GeSb2S2Te2 (Cm)

The starting structure is that of GeSb2Te4 (I-4m2), with 1/2 of the Te replaced by S in one ordered arrangement.

VASP relaxed the cell in r2SCAN, with PBE PAW potentials (S, Ge_d, Sb, Te), a 500 eV cutoff, Gaussian smearing of 0.02 eV. A copy was also relaxed with PBEsol (GPAW) and the machine-learned potential PET-OMat-S.

Computing times, on virtual CPUs of a shared Intel Xeon server
Method | k-points | One run
r2SCAN (VASP) | 5×5×2 | not given
r2SCAN (GPAW) | 5×5×2 | 21 min on 8 CPUs
PBEsol (GPAW) | 5×5×2 | 4.3 min on 6 CPUs
mBJ (VASP) | 5×5×2 | not given
HSE06 (VASP) | 3×3×1 | not given
PET-OMat-S | n/a | under 1 s on 1 CPU
One run is the wall time to compute the 14-atom cell from scratch, at fixed geometry with those k-points, plus any analysis of its bands, orbitals and charges, which differs between methods.

A machine-learned potential finds that this structure, once disturbed, distorts and gains at least 25 meV per atom. Spin-orbit coupling is left out of the properties listed below, though the crystal holds Te. The formation energy's elemental references include the S8 molecule.

The crystal is monoclinic (Cm). Its primitive cell in POSCAR format:
GeSb2S2Te2
1.0
6.7301 -2.9273 0.165
6.7301 2.9273 0.165
-5.2151 0 10.7937
S Ge Sb Te
4 2 4 4
Direct
0.0252 0.0252 0.2517
0.2038 0.2038 0.5857
0.7272 0.7272 0.3625
0.4758 0.4758 0.503
0.0283 0.0283 0.0489
0.0141 0.0141 0.5098
0.5218 0.5218 0.7237
0.248 0.248 0.8938
0.5312 0.5312 0.2644
0.2341 0.2341 0.3975
0.7512 0.7512 0.8306
0.4978 0.4978 0.0123
0.9959 0.9959 0.739
0.2458 0.2458 0.1271

At 0 K, local-orbital LDA in the program CP2K finds it unstable, with imaginary vibration at the zone centre (down to 106i cm⁻¹).

Band gap (eV): r2SCAN gives 0.10, PBEsol gives 0.00
Formation energy (eV/atom): r2SCAN gives −0.080, PBEsol gives −0.086, PET-OMat-S gives −0.086
Volume per atom (Å³): r2SCAN gives 30.74, PBEsol gives 28.01, PET-OMat-S gives 30.93
Highest TO phonon at Γ (cm⁻¹): PET-OMat-S gives 310